Relaxed structures: Ga3AsSb2

In Ga3AsSb2, one Ga atom in 12 (next to 3 As and 1 Sb) was replaced by Mg or Zn. All runs used one cell of 24 atoms, in which the atoms and the lattice relaxed.

Mg substituting for Ga (next to 3 As and 1 Sb) in Ga3AsSb2 (P3m1), 1 in 12, relaxed in PBEsol (GPAW):
{"group": "P3m1", "cell": {"a": 8.47, "c": 10.401}, "sites": [["As", "1b", "1/3", "2/3", 0.7455], ["As", "3d", 0.3413, 0.1706, 0.7507], ["Ga", "1b", "1/3", "2/3", 0.9818], ["Ga", "1c", "2/3", "1/3", 0.3397], ["Ga", "3d", 0.1657, 0.3315, 0.3287], ["Ga", "3d", 0.3393, 0.1696, 0.986], ["Ga", "3d", 0.5032, 0.0063, 0.6824], ["Mg", "1a", 0, 0, 0.6859], ["Sb", "1a", 0, 0, 0.4184], ["Sb", "1c", "2/3", "1/3", 0.0874], ["Sb", "3d", 0.003, 0.5015, 0.4243], ["Sb", "3d", 0.1672, 0.3343, 0.075]]}

Zn substituting for Ga (next to 3 As and 1 Sb) in Ga3AsSb2 (P3m1), 1 in 12, relaxed in PBEsol (GPAW):
{"group": "P3m1", "cell": {"a": 8.417, "c": 10.364}, "sites": [["As", "1b", "1/3", "2/3", 0.7473], ["As", "3d", 0.3291, 0.1646, 0.7472], ["Ga", "1b", "1/3", "2/3", 0.9846], ["Ga", "1c", "2/3", "1/3", 0.3355], ["Ga", "3d", 0.1645, 0.329, 0.3314], ["Ga", "3d", 0.3359, 0.1679, 0.9836], ["Ga", "3d", 0.5027, 0.0054, 0.6823], ["Sb", "1a", 0, 0, 0.4293], ["Sb", "1c", "2/3", "1/3", 0.0817], ["Sb", "3d", 0.0021, 0.5011, 0.4243], ["Sb", "3d", 0.1664, 0.3327, 0.0773], ["Zn", "1a", 0, 0, 0.683]]}
